Relaxed structures: Hf4TaN4

Films of Hf4TaN4 with (001) faces were cut to different thicknesses. Each has the bulk's composition, and bare surfaces. Indices refer to the conventional cell of the ordered crystal (I4/m). The in-plane lattice was held at the bulk's, and all atoms relaxed.

The (001) surface of Hf4TaN4 (I4/m), 4.5 Å film, relaxed in r2SCAN:
18
Lattice="7.0227 0 0 0 7.0227 0 0 0 15.2697" pbc="T T F"
N 2.816 1.416 6.399
N 5.607 2.816 6.399
N 1.416 4.206 6.399
N 4.206 5.607 6.399
Hf 4.877 0.732 6.568
Hf 0.732 2.146 6.568
Hf 6.291 4.877 6.568
Hf 2.146 6.291 6.568
Ta 3.511 3.511 6.65
Ta 0 0 8.619
Hf 2.779 1.365 8.701
Hf 5.657 2.779 8.701
Hf 1.365 4.243 8.701
Hf 4.243 5.657 8.701
N 4.927 0.695 8.871
N 0.695 2.095 8.871
N 6.328 4.927 8.871
N 2.095 6.328 8.871

The (001) surface of Hf4TaN4 (I4/m), 4.5 Å film, relaxed in PBEsol:
18
Lattice="6.9848 0 0 0 6.9848 0 0 0 15.2697" pbc="T T F"
N 2.798 1.415 6.4
N 5.57 2.798 6.4
N 1.415 4.187 6.4
N 4.187 5.57 6.4
Hf 4.84 0.735 6.583
Hf 0.735 2.145 6.583
Ta 3.492 3.492 6.63
Hf 6.25 4.84 6.583
Hf 2.145 6.25 6.583
Ta 0 0 8.64
Hf 2.758 1.347 8.687
Hf 5.637 2.758 8.687
Hf 1.347 4.227 8.687
Hf 4.227 5.637 8.687
N 4.907 0.695 8.87
N 0.695 2.078 8.87
N 6.29 4.907 8.87
N 2.078 6.29 8.87

The (001) surface of Hf4TaN4 (I4/m), 4.5 Å film, relaxed in r2SCAN+SOC:
18
Lattice="7.0191 0 0 0 7.0191 0 0 0 15.2697" pbc="T T F"
N 2.815 1.414 6.401
N 5.605 2.815 6.401
N 1.414 4.205 6.401
N 4.205 5.605 6.401
Hf 4.874 0.732 6.569
Hf 0.732 2.145 6.569
Hf 6.287 4.874 6.569
Hf 2.145 6.287 6.569
Ta 3.51 3.51 6.654
Ta 0 0 8.616
Hf 2.778 1.365 8.701
Hf 5.655 2.778 8.701
Hf 1.365 4.241 8.701
Hf 4.241 5.655 8.701
N 4.923 0.695 8.869
N 0.695 2.096 8.869
N 6.324 4.923 8.869
N 2.096 6.324 8.869

The (001) surface of Hf4TaN4 (I4/m), 6.8 Å film, relaxed in r2SCAN:
27
Lattice="7.0227 0 0 0 7.0227 0 0 0 17.5395" pbc="T T F"
N 2.809 1.391 6.403
N 5.632 2.809 6.403
N 1.391 4.214 6.403
N 4.214 5.632 6.403
Hf 4.868 0.752 6.59
Hf 0.752 2.154 6.59
Ta 3.511 3.511 6.633
Hf 6.271 4.868 6.59
Hf 2.154 6.271 6.59
Ta 0 0 8.77
N 4.925 0.649 8.77
Hf 2.851 1.475 8.77
N 0.649 2.098 8.77
Hf 5.547 2.851 8.77
Hf 1.475 4.172 8.77
N 6.373 4.925 8.77
Hf 4.172 5.547 8.77
N 2.098 6.373 8.77
Hf 4.868 0.752 10.949
Hf 0.752 2.154 10.949
Ta 3.511 3.511 10.907
Hf 6.271 4.868 10.949
Hf 2.154 6.271 10.949
N 2.809 1.391 11.137
N 5.632 2.809 11.137
N 1.391 4.214 11.137
N 4.214 5.632 11.137

The (001) surface of Hf4TaN4 (I4/m), 6.8 Å film, relaxed in PBEsol:
27
Lattice="6.9848 0 0 0 6.9848 0 0 0 17.5395" pbc="T T F"
N 2.794 1.397 6.413
N 5.587 2.794 6.413
N 1.397 4.191 6.413
N 4.191 5.587 6.413
Hf 4.833 0.753 6.606
Hf 0.753 2.152 6.606
Ta 3.492 3.492 6.603
Hf 6.232 4.833 6.606
Hf 2.152 6.232 6.606
Ta 0 0 8.77
N 4.895 0.652 8.77
Hf 2.814 1.442 8.77
N 0.652 2.09 8.77
Hf 5.543 2.814 8.77
Hf 1.442 4.171 8.77
N 6.333 4.895 8.77
Hf 4.171 5.543 8.77
N 2.09 6.333 8.77
Hf 4.833 0.753 10.934
Hf 0.753 2.152 10.934
Ta 3.492 3.492 10.937
Hf 6.232 4.833 10.934
Hf 2.152 6.232 10.934
N 2.794 1.397 11.127
N 5.587 2.794 11.127
N 1.397 4.191 11.127
N 4.191 5.587 11.127

The (001) surface of Hf4TaN4 (I4/m), 6.8 Å film, relaxed in r2SCAN+SOC:
27
Lattice="7.0191 0 0 0 7.0191 0 0 0 17.5395" pbc="T T F"
N 2.805 1.389 6.404
N 5.63 2.805 6.404
N 1.389 4.214 6.404
N 4.214 5.63 6.404
Hf 4.865 0.753 6.591
Hf 0.753 2.155 6.591
Ta 3.51 3.51 6.634
Hf 6.266 4.865 6.591
Hf 2.155 6.266 6.591
Ta 0 0 8.77
N 4.924 0.65 8.77
Hf 2.849 1.472 8.77
N 0.65 2.095 8.77
Hf 5.547 2.849 8.77
Hf 1.472 4.17 8.77
N 6.369 4.924 8.77
Hf 4.17 5.547 8.77
N 2.095 6.369 8.77
Hf 4.865 0.753 10.948
Hf 0.753 2.155 10.948
Ta 3.51 3.51 10.905
Hf 6.266 4.865 10.948
Hf 2.155 6.266 10.948
N 2.805 1.389 11.136
N 5.63 2.805 11.136
N 1.389 4.214 11.136
N 4.214 5.63 11.136

The (001) surface of Hf4TaN4 (I4/m), 9.1 Å film, relaxed in r2SCAN+SOC:
36
Lattice="7.0191 0 0 0 7.0191 0 0 0 19.8092" pbc="T T F"
N 2.808 1.391 6.426
N 5.628 2.808 6.426
N 1.391 4.211 6.426
N 4.211 5.628 6.426
Hf 4.861 0.754 6.576
Hf 0.754 2.158 6.576
Hf 6.265 4.861 6.576
Hf 2.158 6.265 6.576
Ta 3.51 3.51 6.659
N 4.918 0.668 8.728
N 0.668 2.101 8.728
N 6.351 4.918 8.728
N 2.101 6.351 8.728
Ta 0 0 8.779
Hf 2.835 1.447 8.801
Hf 5.572 2.835 8.801
Hf 1.447 4.184 8.801
Hf 4.184 5.572 8.801
Hf 4.956 0.675 11.008
Hf 0.675 2.063 11.008
Ta 3.51 3.51 11.03
Hf 6.345 4.956 11.008
Hf 2.063 6.345 11.008
N 2.841 1.409 11.081
N 5.611 2.841 11.081
N 1.409 4.178 11.081
N 4.178 5.611 11.081
Ta 0 0 13.15
Hf 2.755 1.351 13.233
Hf 5.668 2.755 13.233
Hf 1.351 4.264 13.233
Hf 4.264 5.668 13.233
N 4.901 0.701 13.383
N 0.701 2.118 13.383
N 6.318 4.901 13.383
N 2.118 6.318 13.383
